Relaxed structures: MgCu2SiS4

In MgCu2SiS4, one Mg atom in 4 was replaced by Ga, Ag or Sb. All runs used one cell of 32 atoms, in which the atoms and the lattice relaxed.

MgCu2SiS4 (Pmn21), relaxed in r2SCAN+D4:
{"group": "Pmn2_1", "cell": {"a": 7.513, "b": 6.377, "c": 6.148}, "sites": [["Cu", "4b", 0.2478, 0.823, 0.9991], ["Mg", "2a", 0, 0.6565, 0.5098], ["S", "2a", 0, 0.3047, 0.66], ["S", "2a", 0, 0.6418, 0.1108], ["S", "4b", 0.2288, 0.1616, 0.1304], ["Si", "2a", 0, 0.3219, 0.0074]]}

Ga substituting for Mg in MgCu2SiS4 (Pmn21), 1 in 4, spin-polarized, relaxed in r2SCAN:
32
Lattice="0 -6.3934 -6.1788 0 6.3446 -6.1282 7.6289 -0.0244 -6.1535" pbc="T T T"
Cu 5.722 1.084 -15.369
S 5.609 -1.108 -14.591
Cu 1.912 -1.179 -12.301
Cu 5.755 -1.196 -12.304
Mg 3.811 2.13 -12.228
S 5.893 -5.381 -11.522
S 1.736 0.988 -11.496
S 5.901 0.991 -11.523
S 3.821 -1.982 -11.323
Mg 0 -2.266 -9.201
Si 3.767 -2.087 -9.181
Cu 1.907 1.108 -9.215
Cu 5.696 1.085 -9.244
Si 3.862 4.282 -9.156
S 3.808 -4.139 -8.567
S 3.821 2.23 -8.541
S 2.02 -1.084 -8.437
S 5.455 -1.053 -8.401
S 2.173 5.316 -8.376
S 0 1.966 -8.277
Cu 1.874 -1.171 -6.151
Si 0 -4.366 -6.139
Cu 5.717 -1.154 -6.147
Si 0 2.045 -6.118
Mg 3.818 2.155 -6.074
S 0 -2.321 -5.485
S 0 4.087 -5.487
S 1.728 1.016 -5.369
S 3.808 -1.957 -5.17
Cu 1.933 1.109 -3.091
Ga 0 -2.087 -3.009
S 0 1.872 -2.102

Ga substituting for Mg in MgCu2SiS4 (Pmn21), 1 in 4, spin-polarized, relaxed in PBEsol:
32
Lattice="0 -6.3349 -6.1363 0 6.2984 -6.0983 7.5905 -0.0182 -6.1173" pbc="T T T"
Cu 5.69 1.091 -15.282
S 5.574 -1.062 -14.489
Cu 1.897 -1.162 -12.228
Cu 5.723 -1.178 -12.231
Mg 3.792 2.126 -12.161
S 5.86 -5.342 -11.438
S 1.731 0.975 -11.419
S 5.863 0.974 -11.438
S 3.801 -1.928 -11.273
Cu 1.901 1.11 -9.164
Cu 5.668 1.096 -9.186
Mg 0 -2.231 -9.14
Si 3.757 -2.054 -9.127
Si 3.833 4.263 -9.108
S 3.794 -4.116 -8.528
S 3.797 2.201 -8.509
S 2.017 -1.044 -8.372
S 5.458 -1.019 -8.345
S 2.133 5.298 -8.326
S 0 1.911 -8.237
Si 0 -4.321 -6.098
Cu 1.868 -1.16 -6.114
Cu 5.694 -1.144 -6.11
Si 0 2.02 -6.079
Mg 3.798 2.144 -6.043
S 0 -2.268 -5.461
S 0 4.075 -5.468
S 1.727 0.992 -5.321
S 3.789 -1.91 -5.156
Cu 1.923 1.114 -3.069
Ga 0 -2.093 -2.983
S 0 1.841 -2.107

Ga substituting for Mg in MgCu2SiS4 (Pmn21), 1 in 4, spin-polarized, relaxed in r2SCAN+D4:
32
Lattice="0 -6.3622 -6.1566 0 6.3087 -6.1009 7.603 -0.0268 -6.1287" pbc="T T T"
Cu 5.702 1.077 -15.305
S 5.594 -1.107 -14.532
Cu 1.905 -1.18 -12.251
Cu 5.735 -1.196 -12.256
Mg 3.798 2.109 -12.177
S 5.871 -5.359 -11.476
S 5.88 0.98 -11.477
S 1.732 0.976 -11.448
S 3.809 -1.977 -11.282
Mg 0 -2.256 -9.165
Cu 1.901 1.104 -9.177
Cu 5.679 1.072 -9.208
Si 3.751 -2.082 -9.145
Si 3.852 4.253 -9.117
S 3.792 -4.128 -8.532
S 3.811 2.207 -8.504
S 2.009 -1.08 -8.403
S 5.44 -1.052 -8.367
S 0 1.966 -8.25
S 2.163 5.283 -8.339
Si 0 -4.346 -6.115
Cu 1.868 -1.17 -6.127
Cu 5.698 -1.153 -6.122
Si 0 2.035 -6.095
Mg 3.805 2.136 -6.048
S 0 -2.307 -5.457
S 0 4.069 -5.46
S 1.723 1.007 -5.349
S 3.794 -1.95 -5.153
Cu 1.924 1.099 -3.079
Ga 0 -2.062 -3
S 0 1.859 -2.095

Ag substituting for Mg in MgCu2SiS4 (Pmn21), 1 in 4, relaxed in r2SCAN:
32
Lattice="0 -6.4027 -6.1858 0 6.4132 -6.1967 7.5384 0.0053 -6.1913" pbc="T T T"
Cu 5.647 1.165 -15.467
S 5.5 -1.024 -14.69
Cu 1.874 -1.128 -12.364
Cu 5.655 -1.121 -12.402
Mg 3.768 2.214 -12.327
S 5.823 -5.347 -11.567
S 5.808 1.044 -11.561
S 1.716 1.061 -11.573
S 3.779 -1.942 -11.378
Cu 5.609 1.118 -9.275
Cu 1.891 1.16 -9.276
Mg 0 -2.227 -9.214
Si 3.792 -2.029 -9.224
Si 3.747 4.379 -9.23
S 3.775 -4.09 -8.6
S 3.763 2.318 -8.605
S 2.038 -1.03 -8.498
S 5.472 -1.013 -8.441
S 2.067 5.395 -8.447
S 0 1.909 -8.269
Si 0 -4.322 -6.166
Cu 1.883 -1.127 -6.211
Cu 5.664 -1.133 -6.173
Si 0 2.048 -6.155
Mg 3.77 2.209 -6.136
S 0 -2.274 -5.613
S 0 4.103 -5.501
S 1.731 1.039 -5.37
S 3.76 -1.947 -5.187
Ag 0 -2.199 -3.119
Cu 1.929 1.113 -3.084
S 0 1.907 -2.126

Ag substituting for Mg in MgCu2SiS4 (Pmn21), 1 in 4, relaxed in PBEsol:
32
Lattice="0 -6.3421 -6.1418 0 6.3545 -6.1547 7.4964 0.0062 -6.1483" pbc="T T T"
Cu 5.616 1.152 -15.361
S 5.461 -0.99 -14.569
Cu 1.864 -1.115 -12.283
Cu 5.627 -1.11 -12.319
Mg 3.748 2.194 -12.244
S 5.786 -5.316 -11.471
S 1.711 1.032 -11.477
S 5.774 1.018 -11.468
S 3.758 -1.897 -11.319
Si 3.782 -2.008 -9.163
Cu 1.88 1.146 -9.213
Cu 5.586 1.11 -9.209
Si 3.714 4.34 -9.17
Mg 0 -2.192 -9.144
S 3.753 -4.078 -8.556
S 3.743 2.27 -8.562
S 2.036 -0.997 -8.421
S 5.48 -1.001 -8.381
S 2.016 5.347 -8.387
S 0 1.895 -8.237
Cu 1.869 -1.116 -6.17
Si 0 -4.279 -6.112
Cu 5.633 -1.121 -6.135
Si 0 2.034 -6.112
Mg 3.748 2.188 -6.096
S 0 -2.225 -5.55
S 0 4.095 -5.47
S 1.722 1.012 -5.32
S 3.739 -1.903 -5.171
Ag 0 -2.198 -3.097
Cu 1.91 1.104 -3.06
S 0 1.881 -2.12

Ag substituting for Mg in MgCu2SiS4 (Pmn21), 1 in 4, relaxed in r2SCAN+D4:
32
Lattice="0 -6.3723 -6.1629 0 6.3827 -6.1737 7.5075 0.0052 -6.1683" pbc="T T T"
Cu 5.623 1.161 -15.412
S 5.479 -1.017 -14.635
Cu 5.631 -1.116 -12.359
Cu 1.866 -1.124 -12.318
Mg 3.753 2.201 -12.281
S 5.796 -5.324 -11.523
S 5.781 1.036 -11.517
S 1.711 1.054 -11.528
S 3.764 -1.933 -11.338
Mg 0 -2.214 -9.178
Si 3.778 -2.019 -9.19
Cu 5.586 1.115 -9.242
Cu 1.885 1.156 -9.244
Si 3.73 4.358 -9.196
S 3.76 -4.075 -8.565
S 3.748 2.303 -8.571
S 2.028 -1.022 -8.466
S 5.455 -1.006 -8.408
S 2.053 5.371 -8.413
S 0 1.9 -8.241
Cu 1.877 -1.121 -6.191
Si 0 -4.301 -6.143
Cu 5.642 -1.129 -6.149
Si 0 2.038 -6.132
Mg 3.754 2.196 -6.113
S 0 -2.258 -5.59
S 0 4.088 -5.477
S 1.726 1.031 -5.349
S 3.744 -1.938 -5.17
Ag 0 -2.189 -3.11
Cu 1.921 1.11 -3.073
S 0 1.898 -2.121

Sb substituting for Mg in MgCu2SiS4 (Pmn21), 1 in 4, spin-polarized, relaxed in r2SCAN:
32
Lattice="0 -6.4065 -6.2219 0 6.391 -6.2057 7.67 -0.0077 -6.2138" pbc="T T T"
Mg 7.664 -2.316 -15.478
Cu 5.762 1.139 -15.508
S 5.64 -1.085 -14.765
S 7.664 1.866 -14.487
Cu 5.703 -1.122 -12.456
Si 7.664 -4.445 -12.449
Si 7.664 1.994 -12.396
Mg 3.825 2.16 -12.354
Cu 1.902 -1.184 -12.338
S 7.664 -2.314 -12.11
S 7.664 4.056 -11.732
S 5.927 -5.368 -11.601
S 1.731 1.031 -11.593
S 5.901 1.02 -11.599
S 3.851 -1.986 -11.394
Sb 7.664 -1.706 -9.615
Cu 1.896 1.146 -9.294
Cu 5.68 1.106 -9.324
Si 3.767 -2.087 -9.243
Si 3.891 4.311 -9.235
S 3.842 -4.134 -8.623
S 2.018 -1.077 -8.551
S 3.816 2.265 -8.615
S 5.36 -0.983 -8.365
S 7.664 1.794 -8.364
S 2.298 5.415 -8.357
Cu 1.955 -1.114 -6.242
Cu 5.757 -1.176 -6.124
Mg 3.833 2.168 -6.14
S 1.757 1.027 -5.386
S 3.807 -1.979 -5.18
Cu 1.978 1.113 -3.11

Sb substituting for Mg in MgCu2SiS4 (Pmn21), 1 in 4, spin-polarized, relaxed in PBEsol:
32
Lattice="0 -6.3545 -6.2008 0 6.3121 -6.1568 7.6095 -0.0212 -6.1788" pbc="T T T"
Cu 5.74 1.124 -15.413
Mg 7.604 -2.327 -15.293
S 5.566 -1.051 -14.665
S 7.604 1.928 -14.415
Si 7.604 -4.451 -12.42
Cu 5.647 -1.14 -12.376
Cu 1.872 -1.201 -12.255
Si 7.604 1.967 -12.297
Mg 3.793 2.113 -12.281
S 7.604 -2.308 -12.217
S 7.604 4.011 -11.589
S 5.876 -5.356 -11.526
S 1.721 0.978 -11.504
S 5.849 0.962 -11.516
S 3.815 -1.969 -11.345
Sb 7.604 -1.742 -9.681
Cu 5.623 1.047 -9.264
Si 3.758 -2.08 -9.189
Cu 1.857 1.145 -9.234
Si 3.839 4.253 -9.167
S 3.807 -4.139 -8.596
S 3.791 2.194 -8.574
S 2.032 -1.03 -8.486
S 7.604 1.682 -8.353
S 5.393 -1.022 -8.307
S 2.204 5.311 -8.285
Cu 1.95 -1.119 -6.197
Cu 5.725 -1.18 -6.076
Mg 3.805 2.134 -6.102
S 1.748 0.983 -5.337
S 3.782 -1.948 -5.166
Cu 1.975 1.068 -3.085

Sb substituting for Mg in MgCu2SiS4 (Pmn21), 1 in 4, spin-polarized, relaxed in r2SCAN+D4:
32
Lattice="0 -6.3767 -6.2054 0 6.3547 -6.1826 7.6358 -0.011 -6.194" pbc="T T T"
Cu 5.74 1.133 -15.459
Mg 7.63 -2.314 -15.414
S 5.614 -1.079 -14.72
S 7.63 1.871 -14.44
Si 7.63 -4.432 -12.418
Cu 5.674 -1.123 -12.42
Si 7.63 1.982 -12.351
Cu 1.891 -1.186 -12.294
Mg 3.807 2.14 -12.313
S 7.63 -2.306 -12.101
S 7.63 4.033 -11.677
S 5.898 -5.347 -11.564
S 1.726 1.019 -11.552
S 5.872 1.006 -11.56
S 3.835 -1.983 -11.359
Sb 7.63 -1.706 -9.604
Cu 1.884 1.144 -9.265
Cu 5.65 1.092 -9.295
Si 3.753 -2.082 -9.213
Si 3.871 4.284 -9.201
S 3.824 -4.122 -8.594
S 3.8 2.243 -8.582
S 2.01 -1.068 -8.526
S 5.347 -0.989 -8.333
S 7.63 1.767 -8.344
S 2.277 5.377 -8.322
Cu 1.95 -1.112 -6.226
Cu 5.733 -1.175 -6.1
Mg 3.817 2.151 -6.119
S 1.752 1.017 -5.366
S 3.789 -1.972 -5.165
Cu 1.974 1.103 -3.101
